Zr2TaC (P63/mmc)

Zr2TaC was built from Zr2AlC (P63/mmc) by replacing Al by Ta.

Structure relaxed by PBEsol in the program VASP. Relaxed separately: the machine-learned potential SevenNet-0.

Computing times, on virtual CPUs of a shared server
Method | k-points | One run
PBEsol (VASP) | 14×14×3 | not given
r2SCAN (Quantum ESPRESSO) | 14×14×3 | 10 min on 6 CPUs
SevenNet-0 | n/a | under 1 s on 1 CPU
One run is the wall time to compute the 8-atom cell from scratch, at fixed geometry with those k-points, plus any analysis of its bands, orbitals and charges, which differs between methods.

The density of states is a broadened average over interpolated bands, and can be 20% or more from the value at the Fermi level itself. The formation energy's elemental references include diamond-cubic C.

Formation energy (eV/atom): PBEsol gives −0.320, SevenNet-0 gives −0.337
Volume per atom (Å³): PBEsol gives 16.83, SevenNet-0 gives 17.06
Bulk modulus (GPa): SevenNet-0 gives 152
Density of states at E_F (states/eV per atom): PBEsol gives 0.91

It has no band gap in PBEsol, and the states at the Fermi level are mainly Ta d and Zr d.

At 0 K, SevenNet-0 finds no imaginary vibration in a supercell of 32 atoms.

The crystal is hexagonal, P63/mmc (No. 194), with a = 3.181 Å, c = 15.364 Å. Its sites are C 2a (0, 0, 0); Ta 2d (2/3, 1/3, 1/4); Zr 4f (1/3, 2/3, 0.0866).